Relaxed structures: Au13Cu3

One point defect at a time was put into Au13Cu3: Cu vacancy (next to 10 Au and 2 Cu); Au vacancy (site 6 of 7). The perfect cell has 32 atoms. Its lattice was held, and the atoms relaxed.

A neutral Cu vacancy (next to 10 Au and 2 Cu) in Au13Cu3 (Amm2), 32-atom cell, relaxed in r2SCAN:
{"group": "Pmm2", "cell": {"a": 7.732, "b": 8.23, "c": 8.326}, "sites": [["Au", "1a", 0, 0, 0.4872], ["Au", "1b", 0, 0.5, 0.9879], ["Au", "1c", 0.5, 0, 0.0026], ["Au", "1c", 0.5, 0, 0.4899], ["Au", "1d", 0.5, 0.5, 0.5035], ["Au", "1d", 0.5, 0.5, 0.9891], ["Au", "2e", 0.2378, 0, 0.75], ["Au", "2f", 0.2375, 0.5, 0.2489], ["Au", "2g", 0, 0.2256, 0.2372], ["Au", "2g", 0, 0.2695, 0.7408], ["Au", "2h", 0.5, 0.2439, 0.245], ["Au", "2h", 0.5, 0.256, 0.7468], ["Au", "4i", 0.2428, 0.2418, 0.9949], ["Au", "4i", 0.244, 0.2572, 0.4945], ["Cu", "1b", 0, 0.5, 0.5009], ["Cu", "2e", 0.2546, 0, 0.2453], ["Cu", "2f", 0.2521, 0.5, 0.7423]]}

A neutral Cu vacancy (next to 10 Au and 2 Cu) in Au13Cu3 (Amm2), 32-atom cell, relaxed in PBEsol:
{"group": "Pmm2", "cell": {"a": 7.734, "b": 8.117, "c": 8.204}, "sites": [["Au", "1a", 0, 0, 0.488], ["Au", "1b", 0, 0.5, 0.9884], ["Au", "1c", 0.5, 0, 0.0017], ["Au", "1c", 0.5, 0, 0.4908], ["Au", "1d", 0.5, 0.5, 0.5026], ["Au", "1d", 0.5, 0.5, 0.9899], ["Au", "2e", 0.2383, 0, 0.7498], ["Au", "2f", 0.2393, 0.5, 0.2478], ["Au", "2g", 0, 0.2289, 0.2381], ["Au", "2g", 0, 0.2677, 0.7407], ["Au", "2h", 0.5, 0.2448, 0.245], ["Au", "2h", 0.5, 0.2548, 0.7467], ["Au", "4i", 0.2432, 0.2423, 0.995], ["Au", "4i", 0.2447, 0.256, 0.4946], ["Cu", "1b", 0, 0.5, 0.4981], ["Cu", "2e", 0.2535, 0, 0.2451], ["Cu", "2f", 0.2517, 0.5, 0.7433]]}

A neutral Au vacancy (site 6 of 7) in Au13Cu3 (Amm2), 32-atom cell, relaxed in r2SCAN:
31
Lattice="0 -8.2297 0 7.7324 0 0 0 0 8.3262" pbc="T T T"
Au 1.899 -6.254 0.045
Au 5.833 -6.254 0.045
Au 0 -4.119 0.093
Au 3.866 -4.114 0.091
Au 3.866 -6.139 2.127
Au 3.866 -2.107 2.113
Au 1.859 -0.022 2.073
Au 5.873 -0.022 2.073
Au 0 -5.992 2.174
Cu 1.96 -4.117 2.154
Cu 5.772 -4.117 2.154
Au 0 -2.26 2.188
Au 0 -8.219 4.248
Au 1.898 -6.102 4.213
Au 5.835 -6.102 4.213
Cu 0 -4.091 4.214
Au 3.866 -4.082 4.163
Au 1.937 -2.076 4.26
Au 5.796 -2.076 4.26
Au 3.866 -0.041 4.335
Au 0 -6.304 6.327
Au 3.866 -6.222 6.281
Au 1.919 -4.055 6.271
Au 5.813 -4.055 6.271
Au 0 -1.895 6.32
Cu 1.938 -0.006 6.288
Cu 5.794 -0.006 6.288
Au 3.866 -0.075 8.177
Au 1.925 -2.015 8.319
Au 5.807 -2.015 8.319
Cu 0 -0.019 8.317

A neutral Au vacancy (site 6 of 7) in Au13Cu3 (Amm2), 32-atom cell, relaxed in PBEsol:
31
Lattice="0 -8.1166 0 7.7337 0 0 0 0 8.2044" pbc="T T T"
Au 1.904 -6.155 0.04
Au 5.83 -6.155 0.04
Cu 0 -0.015 0.009
Au 0 -4.059 0.084
Au 3.867 -4.053 0.081
Au 3.867 -6.062 2.093
Au 0 -5.932 2.136
Cu 1.953 -4.057 2.117
Cu 5.78 -4.057 2.117
Au 0 -2.197 2.146
Au 3.867 -2.071 2.083
Au 1.873 -0.017 2.053
Au 5.861 -0.017 2.053
Au 1.903 -6.031 4.15
Au 5.831 -6.031 4.15
Au 3.867 -4.03 4.107
Au 0 -8.111 4.183
Cu 0 -4.04 4.159
Au 1.936 -2.05 4.192
Au 5.798 -2.05 4.192
Au 3.867 -0.044 4.261
Au 0 -6.202 6.229
Au 3.867 -6.131 6.189
Au 1.923 -4.008 6.181
Au 5.811 -4.008 6.181
Au 0 -1.89 6.226
Cu 1.934 -0.007 6.198
Cu 5.799 -0.007 6.198
Au 3.867 -0.069 8.078
Au 1.926 -1.99 8.202
Au 5.808 -1.99 8.202
